CaY5Se6 (C2/m)

The starting structure is a calculated one from the Alexandria database (agm006121060).

VASP relaxed the cell in r2SCAN, with PBE PAW potentials (Ca_sv, Se, Y_sv), a 450 eV cutoff, Gaussian smearing of 0.1 eV. A copy was also relaxed with PBEsol (GPAW) and the machine-learned potential PET-OMat-S.

Computing times, on virtual CPUs of a shared Intel Xeon server
Method | k-points | One run
r2SCAN (VASP) | 5×5×5 | not given
PBEsol (GPAW) | 5×5×5 | 4.2 min on 6 CPUs
PET-OMat-S | n/a | under 1 s on 1 CPU
One run is the wall time to compute the 12-atom cell from scratch, at fixed geometry with those k-points, plus any analysis of its bands, orbitals and charges, which differs between methods.

The density of states is a broadened average over interpolated bands, and can be 20% or more from the value at the Fermi level itself.

The crystal is monoclinic, C2/m (No. 12), with a = 7.072 Å, b = 12.283 Å, c = 7.070 Å, β = 109.6°. Its sites are Ca 2a (0, 0, 0); Se 4i (0.749, 0, 0.248), 8j (0.251, 0.1669, 0.252); Y 2d (0, 1/2, 1/2), 4g (0, 0.3329, 0), 4h (0, 0.1649, 1/2).

At 0 K, PET-OMat-S finds no imaginary vibration at the zone centre.

Formation energy (eV/atom): r2SCAN gives −2.066, PBEsol gives −1.891, PET-OMat-S gives −1.806
Volume per atom (Å³): r2SCAN gives 24.11, PBEsol gives 23.18, PET-OMat-S gives 24.25
Bulk modulus (GPa): PET-OMat-S gives 70
Density of states within 0.4 eV of E_F (states/eV per atom): r2SCAN gives 0.43, PBEsol gives 0.43

It has no band gap in r2SCAN, and the states at the Fermi level are mainly Y d.